HfW3Pd4Si4 (Pm)

HfW3Pd4Si4 was derived from TiPdSi (Pnma) by replacing Ti by W, then replacing 25% of the W by Hf in an ordered pattern.

How was it computed?
Structure relaxed by PBEsol in our DFT code. Relaxed separately: the hybrid HSE06 (our DFT code), the machine-learned potential SevenNet-0 and r2SCAN (VASP).

Computing times, on virtual CPUs of a shared AMD EPYC server
Method | k-points | One run
PBEsol (our DFT code) | 5×8×4 | 1.8 min on 1 CPU
r2SCAN (VASP) | 5×8×4 | not given
HSE06 (our DFT code) | 5×8×4 | 4.6 min on 6 CPUs
HSE12 (our DFT code) | 5×8×4 | 3.1 min on 8 CPUs
SevenNet-0 | n/a | under 1 s on 1 CPU
One run is the wall time to compute the 12-atom cell from scratch, at fixed geometry with those k-points, plus any analysis of its bands, orbitals and charges, which differs between methods.

HSE06 tends to make a metal's bands too wide and its moments too large, so a GGA is often nearer to measurement. The density of states is a broadened average over interpolated bands, and can be 20% or more from the value at the Fermi level itself.

Where are the atoms?
The crystal is monoclinic (Pm). Its primitive cell in POSCAR format:
HfW3Pd4Si4
1.0
6.3785 0 0.0413
0 3.6898 0
0.051 0 7.4092
Si Hf W Pd
4 1 3 4
Direct
0.7719 0.25 0.3597
0.2155 0.75 0.6311
0.7415 0.75 0.8717
0.2744 0.25 0.1355
0.5231 0.25 0.6623
0.4692 0.75 0.3413
0.9796 0.75 0.1487
0.0287 0.25 0.8561
0.6503 0.25 0.0656
0.3554 0.75 0.9323
0.8462 0.75 0.562
0.1441 0.25 0.4335

What does the calculation predict?
Property | PBEsol | HSE06 | SevenNet-0 | r2SCAN
Formation energy (eV/atom) | −0.467 | −0.471 | −0.511 | −0.389
Volume per atom (Å³) | 14.53 | 14.67 | 14.94 | 14.76
Bulk modulus (GPa) | n/a | n/a | 202 | n/a
Density of states within 0.4 eV of E_F (states/eV per atom) | 0.48 | 0.33 | n/a | 0.43

It has no band gap in PBEsol. It has none in HSE06 or HSE12 either.

What is known of its stability?
At 0 K, SevenNet-0 finds no imaginary vibration in a supercell of 48 atoms.